Hexagonal LiAgTe from first principles

This crystal was built from CsAgTe (P-6m2) by replacing Cs by Li.

The geometry is from r2SCAN (VASP, 520 eV cutoff) under symmetry constraints. Values from the hybrid HSE06 (VASP), PBEsol (Quantum ESPRESSO) and r2SCAN+SOC (VASP) follow a separate relaxation.

Computing times, on virtual CPUs of a shared Intel Xeon server
Method | k-points | One run
r2SCAN (VASP) | 11×11×8 | not given
PBEsol (Quantum ESPRESSO) | 11×11×8 | 2.1 min on 1 CPU
r2SCAN+SOC (VASP) | 11×11×8 | not given
HSE06 (VASP) | 5×5×4 | not given
One run is the wall time to compute the 3-atom cell from scratch, at fixed geometry with those k-points, plus any analysis of its bands, orbitals and charges, which differs between methods. Semilocal runs correct the energies, forces and stresses of HSE06 (VASP) for a coarse k-mesh, and a single run's time leaves them out.

The cell's proportions changed by 31% as it relaxed. A machine-learned potential finds that this structure, once disturbed, distorts and gains at least 181 meV per atom. The HSE06 k-mesh is coarse, which can put its gap about 0.05 eV off. The density of states is a broadened average over interpolated bands, and can be 20% or more from the value at the Fermi level itself.

{"space_group": "P-6m2 (No. 187)", "abc_angstrom": [4.642, 4.642, 4.178], "angles": [90, 90, 120], "sites": [["Ag", "1d", 0.3333, 0.6667, 0.5], ["Te", "1f", 0.6667, 0.3333, 0.5], ["Li", "1a", 0, 0, 0]]}

At 0 K, PBEsol finds it unstable, with imaginary vibration at the zone centre (down to 41i cm⁻¹).

Property | r2SCAN | HSE06 | PBEsol | r2SCAN+SOC
Band gap (eV) | 0.32 | 0.63 | 0.00 | 0.12
Formation energy (eV/atom) | −0.451 | −0.485 | −0.334 | n/a
Volume per atom (Å³) | 26.00 | 26.12 | 25.15 | 26.10
Density of states at E_F (states/eV per atom) | n/a | n/a | 0.07 | n/a
Highest phonon at Γ (cm⁻¹) | n/a | n/a | 174 | n/a

In r2SCAN the valence edge is mainly Te p and Ag d; the conduction edge is mainly Ag s and Te s.